Orthorhombic Ba4Cr2O7 from first principles

The starting structure is that of Ca4Mn2O7 (Cmce), with Mn replaced by Cr, and Ca replaced by Ba.

Method
VASP relaxed the atoms and the lattice in PBE+U, with PBE PAW potentials (O, Cr_pv, Ba_sv_GW), a 520 eV cutoff, Gaussian smearing of 0.05 eV, U = 3.7 eV on Cr d and 4×4×2 k-points along the computed cell's own vectors. r2SCAN was run once at that geometry, with no U, from the same starting spins. Its potential for Cr has the 3p shell in the core. The spins are collinear and spin–orbit coupling is left out, so no moment has an orbital part. An atom's moment is the part within a sphere round it, so the atoms' moments needn't add up to the cell's. In a test, such moments on V to Ni lay typically 0.2 to 0.4 μB from measured ordered moments. In a test, a search of spin orders like the one below ended with antiparallel spins for three in four known antiferromagnets, and with parallel ones for seven in eight ferromagnets.

Computing times, on virtual CPUs of a shared server
Method | k-points | Work | Runs | Total CPU time
PBE+U (VASP) | 4×4×2 | 1 cell of 26 atoms, relaxed | 6 | 6.4 h
r2SCAN (VASP) | 4×4×2 | 1 cell of 26 atoms, fixed geometry | 1 | 2.3 h
A total includes any relaxation, mostly from another method's geometry, and further runs for band edges, spin states, other properties or references, whose cells and meshes can differ.

The PBE+U formation energy is against the pure elements, each relaxed by the same method but with no U on Cr. It includes the fitted corrections of Wang et al. (2021) that the Materials Project uses: −0.687 eV for each O and −1.999 eV for each Cr. In a test on known compounds, such values lay typically 0.05 eV per atom from measured enthalpies, and over 0.18 in one case of ten. It doesn't show whether the crystal is stable against other compounds.

Structure
The crystal is orthorhombic (Cmce). Its 26-atom cell in POSCAR format:
Ba4Cr2O7
1.0
6.7212 -2.8842 0
6.7212 2.8842 0
0 0 11.295
O Cr Ba
14 4 8
Direct
0.5 0.5 0
0 0 0.5
0.9768 0.0232 0.77
0.4768 0.5232 0.73
0.5232 0.4768 0.27
0.0232 0.9768 0.23
0.1168 0.5835 0.3818
0.9165 0.3832 0.1182
0.3832 0.9165 0.8818
0.5835 0.1168 0.6182
0.8832 0.4165 0.6182
0.0835 0.6168 0.8818
0.4165 0.8832 0.3818
0.6168 0.0835 0.1182
0.7308 0.2692 0.1359
0.7692 0.2308 0.6359
0.2308 0.7692 0.3641
0.2692 0.7308 0.8641
0.9158 0.3808 0.3743
0.1192 0.5842 0.1257
0.5842 0.1192 0.8743
0.3808 0.9158 0.6257
0.6192 0.0842 0.3743
0.4158 0.8808 0.1257
0.8808 0.4158 0.8743
0.0842 0.6192 0.6257

Spin moments in μB, in the same order of atoms:
PBE+U: 0.00 0.00 0.01 0.01 −0.01 −0.01 −0.01 −0.01 0.01 0.01 0.01 0.01 −0.01 −0.01 2.89 −2.89 2.89 −2.89 0.00 0.00 0.00 0.00 0.00 0.00 0.00 0.00
r2SCAN: 0.00 0.00 −0.01 −0.01 0.01 0.01 0.01 0.01 −0.01 −0.01 −0.01 −0.01 0.01 0.01 2.80 −2.80 2.80 −2.80 0.00 0.00 0.00 0.00 0.00 0.00 0.00 0.00

Results
Property | Method and value
Net spin moment of the 26-atom cell | PBE+U gives 0.00 μB, r2SCAN gives 0.00 μB
Formation energy | PBE+U gives −2.717 eV/atom
Volume | PBE+U gives 16.84 Å³ per atom

In PBE+U the state given has antiparallel spins that cancel, and a gap at the computed k-points. Its spins started with sizes of 4 μB on Cr. The crystal was first relaxed from a start with parallel spins, and two other patterns of signs were then tried at that geometry. The lower lay 14 meV per atom of Cr below the first state, so it was relaxed in its turn and is the one given. The first had parallel spins, with a net moment of 12.00 μB for this cell. An order that wasn't tried may lie lower. The relaxation kept the symmetry of the atoms and their starting spins. Any distortions of under 0.02 Å were then averaged out.